Relaxed structures: MgSiO3

The outermost plane of Si on both faces of a (100) film of MgSiO3 was replaced by Ti, Ge or Sn. The film has 20 atoms in its cell. They relaxed, at the in-plane lattice that an earlier step gave it.

A (100) film of MgSiO3, about 10 Å thick (on the ordered crystal's own axes), relaxed in PBEsol (VASP):
20
Lattice="2.7999 0 0 0 6.3347 0 0 0 22.4005" pbc="T T F"
O 1.4 4.583 6.587
O 1.4 2.257 6.66
Si 0 3.436 6.988
Mg 1.4 0.238 7.35
O 0 0.166 8.618
O 0 3.503 8.612
Mg 1.4 3.564 9.865
Si 0 0.327 10.245
O 1.4 1.533 10.334
O 1.4 5.477 10.666
O 0 3.125 11.735
O 0 0.734 12.066
Si 1.4 1.94 12.155
Mg 0 5.038 12.536
O 1.4 2.101 13.783
O 1.4 5.099 13.789
Mg 0 2.029 15.05
Si 1.4 5.166 15.412
O 0 0.01 15.74
O 0 4.019 15.814

A (100) film of MgSiO3, about 10 Å thick (on the ordered crystal's own axes), with Ti for the outermost Si, relaxed in PBEsol (VASP):
20
Lattice="2.7999 0 0 0 6.3347 0 0 0 22.2237" pbc="T T F"
O 1.4 4.7 6.371
O 1.4 2.094 6.452
Ti 0 3.412 6.771
Mg 1.4 0.214 7.219
O 0 0.151 8.524
O 0 3.504 8.534
Mg 1.4 3.561 9.814
Si 0 0.332 10.142
O 1.4 1.532 10.245
O 1.4 5.475 10.585
O 0 3.127 11.639
O 0 0.735 11.979
Si 1.4 1.935 12.082
Mg 0 5.04 12.41
O 1.4 2.116 13.7
O 1.4 5.098 13.69
Mg 0 2.053 15.004
Ti 1.4 5.19 15.453
O 0 0.173 15.771
O 0 3.902 15.853

A (100) film of MgSiO3, about 10 Å thick (on the ordered crystal's own axes), with Ge for the outermost Si, relaxed in PBEsol (VASP):
20
Lattice="2.7999 0 0 0 6.3347 0 0 0 22.2237" pbc="T T F"
O 1.4 4.668 6.378
O 1.4 2.173 6.455
Ge 0 3.435 6.81
Mg 1.4 0.235 7.245
O 0 0.176 8.518
O 0 3.511 8.545
Mg 1.4 3.562 9.791
Si 0 0.332 10.149
O 1.4 1.532 10.246
O 1.4 5.481 10.572
O 0 3.121 11.652
O 0 0.735 11.978
Si 1.4 1.935 12.075
Mg 0 5.04 12.433
O 1.4 2.091 13.706
O 1.4 5.091 13.678
Mg 0 2.032 14.979
Ge 1.4 5.167 15.413
O 0 0.094 15.769
O 0 3.934 15.846

A (100) film of MgSiO3, about 10 Å thick (on the ordered crystal's own axes), with Sn for the outermost Si, relaxed in PBEsol (VASP):
20
Lattice="2.7999 0 0 0 6.3347 0 0 0 22.2237" pbc="T T F"
O 1.4 2.016 6.245
O 1.4 4.833 6.171
Sn 0 3.436 6.652
Mg 1.4 0.236 7.212
O 0 0.2 8.497
O 0 3.532 8.573
Mg 1.4 3.56 9.813
Si 0 0.34 10.134
O 1.4 1.534 10.246
O 1.4 5.489 10.556
O 0 3.113 11.668
O 0 0.733 11.978
Si 1.4 1.927 12.09
Mg 0 5.042 12.41
O 1.4 2.067 13.727
O 1.4 5.069 13.651
Mg 0 2.031 15.012
Sn 1.4 5.166 15.572
O 0 0.251 15.979
O 0 3.769 16.053
